Relaxed structures: Cs4RbCuO2Se

In Cs4RbCuO2Se, one O atom in 8 was replaced by N or F. All runs used one cell of 36 atoms, in which the atoms and the lattice relaxed.

Cs4RbCuO2Se (P4/mmm), relaxed in HSE06:
{"group": "P4/mmm", "cell": {"a": 5.908, "c": 9.148}, "sites": [["Cs", "4i", 0, 0.5, 0.2604], ["Cu", "1b", 0, 0, 0.5], ["O", "2g", 0, 0, 0.3036], ["Rb", "1a", 0, 0, 0], ["Se", "1c", 0.5, 0.5, 0]]}

N substituting for O in Cs4RbCuO2Se (P4/mmm), 1 in 8, spin-polarized, relaxed in r2SCAN:
{"group": "I4mm", "cell": {"a": 11.811, "c": 18.287}, "sites": [["Cs", "8d", 0, 0.2499, 0.6306], ["Cs", "8d", 0, 0.25, 0.3688], ["Cs", "8d", 0, 0.2502, 0.8685], ["Cs", "8d", 0, 0.2531, 0.129], ["Cu", "2a", 0, 0, 0.2556], ["Cu", "2a", 0, 0, 0.7507], ["Cu", "4b", 0, 0.5, 0.2495], ["N", "2a", 0, 0, 0.1607], ["O", "2a", 0, 0, 0.3533], ["O", "2a", 0, 0, 0.6531], ["O", "2a", 0, 0, 0.8485], ["O", "4b", 0, 0.5, 0.1517], ["O", "4b", 0, 0.5, 0.3472], ["Rb", "2a", 0, 0, 0.5021], ["Rb", "2a", 0, 0, 0.9982], ["Rb", "4b", 0, 0.5, 0.4989], ["Se", "8c", 0.2496, 0.2496, 0.499]]}

N substituting for O in Cs4RbCuO2Se (P4/mmm), 1 in 8, spin-polarized, relaxed in PBEsol:
{"group": "I4mm", "cell": {"a": 11.645, "c": 18.112}, "sites": [["Cs", "8d", 0, 0.2497, 0.3692], ["Cs", "8d", 0, 0.2498, 0.6298], ["Cs", "8d", 0, 0.2501, 0.8694], ["Cs", "8d", 0, 0.2522, 0.1285], ["Cu", "2a", 0, 0, 0.255], ["Cu", "2a", 0, 0, 0.7507], ["Cu", "4b", 0, 0.5, 0.2496], ["N", "2a", 0, 0, 0.1592], ["O", "2a", 0, 0, 0.3537], ["O", "2a", 0, 0, 0.6523], ["O", "2a", 0, 0, 0.8492], ["O", "4b", 0, 0.5, 0.1512], ["O", "4b", 0, 0.5, 0.3479], ["Rb", "2a", 0, 0, 0.502], ["Rb", "2a", 0, 0, 0.9987], ["Rb", "4b", 0, 0.5, 0.4991], ["Se", "8c", 0.2493, 0.2493, 0.499]]}

F substituting for O in Cs4RbCuO2Se (P4/mmm), 1 in 8, spin-polarized, relaxed in r2SCAN:
{"group": "I4mm", "cell": {"a": 11.829, "c": 18.273}, "sites": [["Cs", "8d", 0, 0.2486, 0.6327], ["Cs", "8d", 0, 0.25, 0.8657], ["Cs", "8d", 0, 0.2538, 0.3718], ["Cs", "8d", 0, 0.2582, 0.1327], ["Cu", "2a", 0, 0, 0.2519], ["Cu", "2a", 0, 0, 0.7486], ["Cu", "4b", 0, 0.5, 0.2492], ["F", "2a", 0, 0, 0.1499], ["O", "2a", 0, 0, 0.3467], ["O", "2a", 0, 0, 0.6505], ["O", "2a", 0, 0, 0.8466], ["O", "4b", 0, 0.5, 0.1507], ["O", "4b", 0, 0.5, 0.3471], ["Rb", "2a", 0, 0, 0.5013], ["Rb", "2a", 0, 0, 0.9928], ["Rb", "4b", 0, 0.5, 0.499], ["Se", "8c", 0.2467, 0.2467, 0.002]]}

F substituting for O in Cs4RbCuO2Se (P4/mmm), 1 in 8, spin-polarized, relaxed in PBEsol:
{"group": "I4mm", "cell": {"a": 11.681, "c": 18.093}, "sites": [["Cs", "8d", 0, 0.2485, 0.632], ["Cs", "8d", 0, 0.25, 0.8665], ["Cs", "8d", 0, 0.2537, 0.3724], ["Cs", "8d", 0, 0.2585, 0.1324], ["Cu", "2a", 0, 0, 0.2519], ["Cu", "2a", 0, 0, 0.7486], ["Cu", "4b", 0, 0.5, 0.249], ["F", "2a", 0, 0, 0.1491], ["O", "2a", 0, 0, 0.3475], ["O", "2a", 0, 0, 0.6497], ["O", "2a", 0, 0, 0.8474], ["O", "4b", 0, 0.5, 0.1498], ["O", "4b", 0, 0.5, 0.3476], ["Rb", "2a", 0, 0, 0.5013], ["Rb", "2a", 0, 0, 0.9929], ["Rb", "4b", 0, 0.5, 0.4989], ["Se", "8c", 0.2468, 0.2468, 0.002]]}

F substituting for O in Cs4RbCuO2Se (P4/mmm), 1 in 8, spin-polarized, relaxed in HSE06:
{"group": "I4mm", "cell": {"a": 11.867, "c": 18.388}, "sites": [["Cs", "8d", 0, 0.2482, 0.6319], ["Cs", "8d", 0, 0.2501, 0.8662], ["Cs", "8d", 0, 0.2538, 0.3723], ["Cs", "8d", 0, 0.2603, 0.1312], ["Cu", "2a", 0, 0, 0.2538], ["Cu", "2a", 0, 0, 0.7489], ["Cu", "4b", 0, 0.5, 0.2492], ["F", "2a", 0, 0, 0.1523], ["O", "2a", 0, 0, 0.3486], ["O", "2a", 0, 0, 0.6509], ["O", "2a", 0, 0, 0.8469], ["O", "4b", 0, 0.5, 0.1507], ["O", "4b", 0, 0.5, 0.347], ["Rb", "2a", 0, 0, 0.5015], ["Rb", "2a", 0, 0, 0.9921], ["Rb", "4b", 0, 0.5, 0.4983], ["Se", "8c", 0.2464, 0.2464, 0.002]]}
